Relaxed structures: Pt2Pd3Cu

A uniaxial stress strained Pt2Pd3Cu along [100]. Positive strain is tensile. The atoms and the rest of the lattice relaxed, so that the only stress is the imposed one.

Pt2Pd3Cu (P4/mmm), relaxed in r2SCAN:
{"group": "P4/mmm", "cell": {"a": 2.766, "c": 11.327}, "sites": [["Cu", "1d", 0.5, 0.5, 0.5], ["Pd", "1a", 0, 0, 0], ["Pd", "2g", 0, 0, 0.348], ["Pt", "2h", 0.5, 0.5, 0.1725]]}

Pt2Pd3Cu (P4/mmm), relaxed in r2SCAN+D3(BJ)-ATM:
{"group": "P4/mmm", "cell": {"a": 2.762, "c": 11.279}, "sites": [["Cu", "1d", 0.5, 0.5, 0.5], ["Pd", "1a", 0, 0, 0], ["Pd", "2g", 0, 0, 0.348], ["Pt", "2h", 0.5, 0.5, 0.1724]]}

Pt2Pd3Cu (P4/mmm), -0.8% uniaxial strain along [100], relaxed in r2SCAN:
{"group": "Pmmm", "cell": {"a": 2.744, "b": 2.765, "c": 11.4}, "sites": [["Cu", "1h", 0.5, 0.5, 0.5], ["Pd", "1a", 0, 0, 0], ["Pd", "2q", 0, 0, 0.3478], ["Pt", "2t", 0.5, 0.5, 0.1725]]}

Pt2Pd3Cu (P4/mmm), -0.8% uniaxial strain along [100], relaxed in PBEsol:
{"group": "Pmmm", "cell": {"a": 2.724, "b": 2.745, "c": 11.338}, "sites": [["Cu", "1h", 0.5, 0.5, 0.5], ["Pd", "1a", 0, 0, 0], ["Pd", "2q", 0, 0, 0.3469], ["Pt", "2t", 0.5, 0.5, 0.1724]]}

Pt2Pd3Cu (P4/mmm), +0.8% uniaxial strain along [100], relaxed in r2SCAN:
{"group": "Pmmm", "cell": {"a": 2.767, "b": 2.788, "c": 11.254}, "sites": [["Cu", "1h", 0.5, 0.5, 0.5], ["Pd", "1a", 0, 0, 0], ["Pd", "2q", 0, 0, 0.3481], ["Pt", "2t", 0.5, 0.5, 0.1726]]}

Pt2Pd3Cu (P4/mmm), +0.8% uniaxial strain along [100], relaxed in PBEsol:
{"group": "Pmmm", "cell": {"a": 2.746, "b": 2.768, "c": 11.2}, "sites": [["Cu", "1h", 0.5, 0.5, 0.5], ["Pd", "1a", 0, 0, 0], ["Pd", "2q", 0, 0, 0.3472], ["Pt", "2t", 0.5, 0.5, 0.1725]]}

Pt2Pd3Cu (P4/mmm), +1.6% uniaxial strain along [100], relaxed in r2SCAN:
{"group": "Pmmm", "cell": {"a": 2.768, "b": 2.81, "c": 11.181}, "sites": [["Cu", "1h", 0.5, 0.5, 0.5], ["Pd", "1a", 0, 0, 0], ["Pd", "2q", 0, 0, 0.3483], ["Pt", "2t", 0.5, 0.5, 0.1727]]}

Pt2Pd3Cu (P4/mmm), +1.6% uniaxial strain along [100], relaxed in PBEsol:
{"group": "Pmmm", "cell": {"a": 2.747, "b": 2.79, "c": 11.129}, "sites": [["Cu", "1h", 0.5, 0.5, 0.5], ["Pd", "1a", 0, 0, 0], ["Pd", "2q", 0, 0, 0.3474], ["Pt", "2t", 0.5, 0.5, 0.1725]]}

Pt2Pd3Cu (P4/mmm), +1.6% uniaxial strain along [100], relaxed in r2SCAN+D3(BJ)-ATM:
{"group": "Pmmm", "cell": {"a": 2.762, "b": 2.806, "c": 11.136}, "sites": [["Cu", "1h", 0.5, 0.5, 0.5], ["Pd", "1a", 0, 0, 0], ["Pd", "2q", 0, 0, 0.3483], ["Pt", "2t", 0.5, 0.5, 0.1725]]}

Pt2Pd3Cu (P4/mmm), +1.6% uniaxial strain along [100], other dimensions held, relaxed in r2SCAN:
{"group": "Pmmm", "cell": {"a": 2.766, "b": 2.81, "c": 11.327}, "sites": [["Cu", "1h", 0.5, 0.5, 0.5], ["Pd", "1a", 0, 0, 0], ["Pd", "2q", 0, 0, 0.3477], ["Pt", "2t", 0.5, 0.5, 0.1723]]}

Pt2Pd3Cu (P4/mmm), +1.6% uniaxial strain along [100], other dimensions held, relaxed in PBEsol:
{"group": "Pmmm", "cell": {"a": 2.746, "b": 2.79, "c": 11.27}, "sites": [["Cu", "1h", 0.5, 0.5, 0.5], ["Pd", "1a", 0, 0, 0], ["Pd", "2q", 0, 0, 0.3467], ["Pt", "2t", 0.5, 0.5, 0.1722]]}
